Zr4Te3Se5 (Pm)

This crystal was built from PtTe2 (P-3m1) by relaxing it anew from a structure of space group Pnma, then replacing 62.5% of the Te by Se in an ordered pattern, then replacing Pt by Zr.

Method
r2SCAN: meta-GGA DFT (VASP), gave the structure
HSE06: hybrid DFT (VASP), at the r2SCAN geometry
PBEsol: plane-wave DFT (VASP), relaxed for itself

Computing times, on virtual CPUs of a shared Intel Xeon server
Method | k-points | One run
r2SCAN (VASP) | 3×9×7 | not given
r2SCAN (GPAW) | 3×9×7 | 9.6 min on 8 CPUs
PBEsol (VASP) | 3×9×7 | not given
HSE06 (VASP) | 2×5×4 | not given
One run is the wall time to compute the 12-atom cell from scratch, at fixed geometry with those k-points, plus any analysis of its bands, orbitals and charges, which differs between methods.

The cell's proportions changed by 29% as it relaxed. Spin-orbit coupling is left out of the properties listed below, though the crystal holds Te. The density of states is a broadened average over interpolated bands, and can be 20% or more from the value at the Fermi level itself.

Structure
data_Zr4Te3Se5
_symmetry_space_group_name_H-M 'Pm'
_symmetry_Int_Tables_number 6
_cell_length_a 6.5
_cell_length_b 3.901
_cell_length_c 13.545
_cell_angle_alpha 90
_cell_angle_beta 91.69
_cell_angle_gamma 90
loop_
_atom_site_label
_atom_site_fract_x
_atom_site_fract_y
_atom_site_fract_z
Te1 0.7294 0 0.2867
Se1 0.2605 0.5 0.711
Se2 0.2216 0.5 0.2129
Se3 0.7649 0 0.79
Se4 0.2532 0 0.4597
Te2 0.7556 0.5 0.5483
Se5 0.7792 0.5 0.0367
Te3 0.2788 0 0.9554
Zr1 0.0147 0 0.1205
Zr2 0.9892 0.5 0.8706
Zr3 0.4778 0.5 0.3788
Zr4 0.4751 0 0.6294

Properties
Band gap (eV): r2SCAN gives 0.31, HSE06 gives 0.60, PBEsol gives 0.00
Formation energy (eV/atom): r2SCAN gives −1.322, PBEsol gives −1.101
Volume per atom (Å³): r2SCAN gives 28.61, PBEsol gives 26.49
Density of states within 0.4 eV of E_F (states/eV per atom): PBEsol gives 0.24

In r2SCAN the gap is indirect; the valence edge is mainly Te p and Se p; the conduction edge is mainly Zr d.